Computed properties of SrSnNb2O6 (P4/mmm)

SrSnNb2O6 was built from SrCaTi2O6 (P4/mmm; itself made from SrTiO3 by substitution) by replacing Ti by Hf, then replacing Hf by Nb, then replacing Ca by Sn.

Method
LDA: plane-wave DFT (VASP), gave the structure
MACE-MPA-0: machine-learned potential, relaxed for itself

Computing times, on virtual CPUs of a shared server
Method | k-points | One run
LDA (VASP) | 6×6×8 | 2.9 min on 1 CPU
MACE-MPA-0 | n/a | under 1 s on 1 CPU
One run is the wall time to compute the 10-atom cell from scratch, at fixed geometry with those k-points, plus any analysis of its bands, orbitals and charges, which differs between methods.

A machine-learned potential finds that this structure, once disturbed, distorts and gains at least 17 meV per atom. The density of states is a broadened average over interpolated bands, and can be 20% or more from the value at the Fermi level itself.

Structure
The crystal is tetragonal (P4/mmm). Its primitive cell in extended XYZ format, in Å:
10
Lattice="5.6473 0 0 0 5.6473 0 0 0 3.9935" pbc="T T T"
O 4.215 1.432 1.997
O 4.215 4.215 1.997
O 2.824 0 0
O 1.432 4.215 1.997
O 1.432 1.432 1.997
O 0 2.824 0
Sn 0 0 0
Nb 2.824 0 1.997
Nb 0 2.824 1.997
Sr 2.824 2.824 0

Properties
Property | Method and value
Formation energy (eV/atom) | LDA gives −2.782, MACE-MPA-0 gives −2.434
Volume per atom (Å³) | LDA gives 12.74, MACE-MPA-0 gives 13.71
Density of states at E_F (states/eV per atom) | LDA gives 0.30

It has no band gap in LDA, and the states at the Fermi level are mainly Nb d.

Stability
At 0 K, MACE-MPA-0 finds it unstable, with imaginary vibration at the zone centre (down to 59i cm⁻¹).